Mn2Au5O6 (P-31m)

The starting structure is that of Ag5Pb2O6 (P-31m), with Pb replaced by Mn, and Ag replaced by Au.

Method
VASP relaxed the atoms and the lattice in PBE+U, with PBE PAW potentials (O, Mn_pv, Au), a 520 eV cutoff, Gaussian smearing of 0.05 eV, U = 3.9 eV on Mn d and 5×5×2 k-points along the computed cell's own vectors. r2SCAN was run once at that geometry, with no U, from the same starting spins. The spins are collinear and spin–orbit coupling is left out, so no moment has an orbital part. An atom's moment is the part within a sphere round it, so the atoms' moments needn't add up to the cell's. In a test, such moments on V to Ni lay typically 0.2 to 0.4 μB from measured ordered moments. In a test, a search of spin orders like the one below ended with antiparallel spins for three in four known antiferromagnets, and with parallel ones for seven in eight ferromagnets.

Computing times, on virtual CPUs of a shared Intel Xeon server
Method | k-points | Work | Runs | Total CPU time
PBE+U (VASP) | 5×5×2 | 1 cell of 26 atoms, relaxed | 9 | 3.6 h
r2SCAN (VASP) | 5×5×2 | 1 cell of 26 atoms, fixed geometry | 1 | 63 min
A total includes any relaxation, mostly from another method's geometry, and further runs for band edges, spin states, other properties or references, whose cells and meshes can differ.

A machine-learned potential finds that the relaxed structure, once disturbed, distorts and gains about 44 meV per atom or more. In a metal, r2SCAN tends to overstate moments. The PBE+U formation energy is against the pure elements, each relaxed by the same method but with no U on Mn. It includes the fitted corrections of Wang et al. (2021) that the Materials Project uses: −0.687 eV for each O and −1.668 eV for each Mn. In a test on known compounds, such values lay typically 0.05 eV per atom from measured enthalpies, and over 0.18 in one case of ten. It doesn't show whether the crystal is stable against other compounds.

Structure
The crystal is trigonal (P-31m). Its 26-atom cell in extended XYZ format, in Å:
26
Lattice="5.7293 0 0 -2.8647 4.9617 0 0 0 12.3818" pbc="T T T"
O 1.724 2.986 1.981
O 1.141 1.976 4.21
O -1.724 2.986 4.21
O 3.448 0 4.21
O -1.141 1.976 1.981
O 2.282 0 1.981
O 1.724 2.986 8.172
O 1.141 1.976 10.401
O -1.724 2.986 10.401
O 3.448 0 10.401
O -1.141 1.976 8.172
O 2.282 0 8.172
Mn 2.865 1.654 3.095
Mn 0 3.308 3.095
Mn 2.865 1.654 9.286
Mn 0 3.308 9.286
Au 0 0 1.451
Au -1.432 2.481 0
Au 2.865 0 0
Au 0 0 4.74
Au 1.432 2.481 0
Au 0 0 7.642
Au -1.432 2.481 6.191
Au 2.865 0 6.191
Au 0 0 10.931
Au 1.432 2.481 6.191

Spin moments in μB, in the same order of atoms:
PBE+U: −0.13 −0.13 −0.13 −0.13 −0.13 −0.13 0.13 0.13 0.13 0.13 0.13 0.13 4.11 4.11 −4.11 −4.11 −0.04 0.00 0.00 −0.04 0.00 0.04 0.00 0.00 0.04 0.00
r2SCAN: −0.09 −0.09 −0.09 −0.09 −0.09 −0.09 0.09 0.09 0.09 0.09 0.09 0.09 3.80 3.80 −3.80 −3.80 −0.02 0.00 0.00 −0.02 0.00 0.02 0.00 0.00 0.02 0.00

Results
Property | Method and value
Net spin moment of the 26-atom cell | PBE+U gives 0.00 μB, r2SCAN gives 0.00 μB
Formation energy | PBE+U gives −0.824 eV/atom
Volume | PBE+U gives 13.54 Å³ per atom

In PBE+U the state given has antiparallel spins that cancel, and no gap or one of under 0.1 eV. Its spins started with sizes of 5 μB on Mn. The cell was doubled to hold this order. The crystal was first relaxed from a start with parallel spins, and two other patterns of signs were then tried at that geometry. The lower lay 5 meV per atom of Mn below the first state, so it was relaxed in its turn and is the one given. The first had parallel spins, with a net moment of 15.23 μB for this cell. So small a difference leaves the true order open. The relaxation kept the symmetry of the atoms and their starting spins. Any distortions of under 0.02 Å were then averaged out.